Tetragonal CdGeSe2 from first principles

CdGeSe2 was built from CdSnS2 (I4/mcm; itself made from InTe by substitution) by replacing Sn by Ge, then replacing S by Se.

We optimised the atoms and lattice with plane-wave rev-vdW-DF2 in Quantum ESPRESSO, keeping the symmetry.

Computing times, on virtual CPUs of a shared server
Method | k-points | One run
rev-vdW-DF2 (Quantum ESPRESSO) | 7×7×7 | 2 min on 8 CPUs
r2SCAN+rVV10 (VASP) | 7×7×7 | not given
One run is the wall time to compute the 8-atom cell from scratch, at fixed geometry with those k-points, plus any analysis of its bands, orbitals and charges, which differs between methods.

The cell's proportions changed by 35% as it relaxed. A machine-learned potential finds that this structure, once disturbed, distorts and gains at least 286 meV per atom. The density of states is a broadened average over interpolated bands, and can be 20% or more from the value at the Fermi level itself.

data_CdGeSe2
_symmetry_space_group_name_H-M 'I4/mcm'
_symmetry_Int_Tables_number 140
_cell_length_a 7.275
_cell_length_b 7.275
_cell_length_c 6.901
_cell_angle_alpha 90
_cell_angle_beta 90
_cell_angle_gamma 90
loop_
_atom_site_label
_atom_site_fract_x
_atom_site_fract_y
_atom_site_fract_z
Se1 0.3031 0.1969 0
Cd1 0 0 0.25
Ge1 0 0.5 0.25

At 0 K, local-orbital LDA in the program CP2K finds it unstable against strain.

Property | rev-vdW-DF2
Formation energy (eV/atom) | −0.096
Volume per atom (Å³) | 22.83
Density of states at E_F (states/eV per atom) | 0.44

It has no band gap in rev-vdW-DF2.